Relaxed structures: SnPt3SSe7

One point defect at a time was put into SnPt3SSe7: Se vacancy (site 4 of 7); Pt vacancy (site 1 of 3). The perfect cell has 36 atoms. Its lattice was held, and the atoms relaxed.

SnPt3SSe7 (P3m1), relaxed in r2SCAN+D3(BJ):
{"group": "P3m1", "cell": {"a": 3.73, "c": 21.931}, "sites": [["Pt", "1c", "2/3", "1/3", 0.5134], ["Pt", "1c", "2/3", "1/3", 0.7512], ["Pt", "1c", "2/3", "1/3", 0.9887], ["S", "1a", 0, 0, 0.1783], ["Se", "1a", 0, 0, 0.4539], ["Se", "1a", 0, 0, 0.6922], ["Se", "1a", 0, 0, 0.9299], ["Se", "1b", "1/3", "2/3", 0.048], ["Se", "1b", "1/3", "2/3", 0.3174], ["Se", "1b", "1/3", "2/3", 0.5721], ["Se", "1b", "1/3", "2/3", 0.8103], ["Sn", "1c", "2/3", "1/3", 0.2444]]}

SnPt3SSe7 (P3m1), relaxed in rVV10:
{"group": "P3m1", "cell": {"a": 3.831, "c": 21.392}, "sites": [["Pt", "1c", "2/3", "1/3", 0.5109], ["Pt", "1c", "2/3", "1/3", 0.7513], ["Pt", "1c", "2/3", "1/3", 0.9915], ["S", "1a", 0, 0, 0.1744], ["Se", "1a", 0, 0, 0.4492], ["Se", "1a", 0, 0, 0.69], ["Se", "1a", 0, 0, 0.9304], ["Se", "1b", "1/3", "2/3", 0.0531], ["Se", "1b", "1/3", "2/3", 0.3207], ["Se", "1b", "1/3", "2/3", 0.572], ["Se", "1b", "1/3", "2/3", 0.8127], ["Sn", "1c", "2/3", "1/3", 0.2438]]}

A neutral Se vacancy (site 4 of 7) in SnPt3SSe7 (P3m1), 36-atom cell, relaxed in r2SCAN+D3(BJ):
{"group": "P31m", "cell": {"a": 6.461, "c": 21.931}, "sites": [["Pt", "3c", 0, 0.6658, 0.483], ["Pt", "3c", 0, 0.6661, 0.0147], ["Pt", "3c", 0, 0.6702, 0.2472], ["S", "1a", 0, 0, 0.8223], ["S", "2b", "1/3", "2/3", 0.8222], ["Se", "1a", 0, 0, 0.0746], ["Se", "1a", 0, 0, 0.5417], ["Se", "2b", "1/3", "2/3", 0.073], ["Se", "2b", "1/3", "2/3", 0.3065], ["Se", "2b", "1/3", "2/3", 0.5426], ["Se", "3c", 0, 0.3246, 0.1913], ["Se", "3c", 0, 0.3309, 0.4238], ["Se", "3c", 0, 0.3332, 0.6829], ["Se", "3c", 0, 0.3332, 0.9553], ["Sn", "3c", 0, 0.6667, 0.7559]]}

A neutral Se vacancy (site 4 of 7) in SnPt3SSe7 (P3m1), 36-atom cell, relaxed in rVV10:
{"group": "P31m", "cell": {"a": 6.636, "c": 21.392}, "sites": [["Pt", "3c", 0, 0.6655, 0.487], ["Pt", "3c", 0, 0.6659, 0.0101], ["Pt", "3c", 0, 0.6697, 0.2479], ["S", "1a", 0, 0, 0.8262], ["S", "2b", "1/3", "2/3", 0.8259], ["Se", "1a", 0, 0, 0.0729], ["Se", "1a", 0, 0, 0.5477], ["Se", "2b", "1/3", "2/3", 0.0708], ["Se", "2b", "1/3", "2/3", 0.3091], ["Se", "2b", "1/3", "2/3", 0.5487], ["Se", "3c", 0, 0.3216, 0.1897], ["Se", "3c", 0, 0.3315, 0.4254], ["Se", "3c", 0, 0.3328, 0.9487], ["Se", "3c", 0, 0.3331, 0.6797], ["Sn", "3c", 0, 0.6665, 0.7563]]}

A neutral Pt vacancy (site 1 of 3) in SnPt3SSe7 (P3m1), 36-atom cell, relaxed in r2SCAN+D3(BJ):
35
Lattice="5.5955 3.2306 0 5.5955 -3.2306 0 0 0 -21.9312" pbc="T T T"
Se 7.062 -2.132 -21.199
Se 5.406 0.735 -21.199
Se 9.009 0.903 -20.63
S 7.136 -0.181 -18.08
S 3.431 -0.149 -18.092
S 5.311 3.055 -18.092
Sn 5.325 -1.227 -16.62
Sn 3.451 1.99 -16.639
Sn 7.174 2.002 -16.639
Se 9.062 0.931 -15.052
Se 1.615 0.924 -15.02
Se 5.333 0.946 -15.02
Se 5.661 -3.177 -11.96
Se 3.798 0.05 -11.96
Se 7.53 0.053 -11.964
Pt 1.935 -1.023 -10.658
Pt 5.666 -1.022 -10.658
Pt 9.396 -1.023 -10.658
Se 3.805 -2.097 -9.371
Se 7.535 -2.098 -9.368
Se 5.669 1.134 -9.368
Se 5.779 -3.103 -6.677
Se 3.921 0.115 -6.677
Se 7.663 0.13 -6.711
Pt 2.05 -0.957 -5.399
Pt 5.79 -0.952 -5.401
Pt 9.511 -0.957 -5.399
Se 3.927 -2.027 -4.093
Se 2.058 1.188 -4.09
Se 5.777 1.207 -4.089
Se 7.697 0.146 -1.752
Se 5.705 -2.92 -1.166
Se 4.046 -0.047 -1.165
Pt 9.256 -0.995 -0.231
Pt 7.489 2.066 -0.23
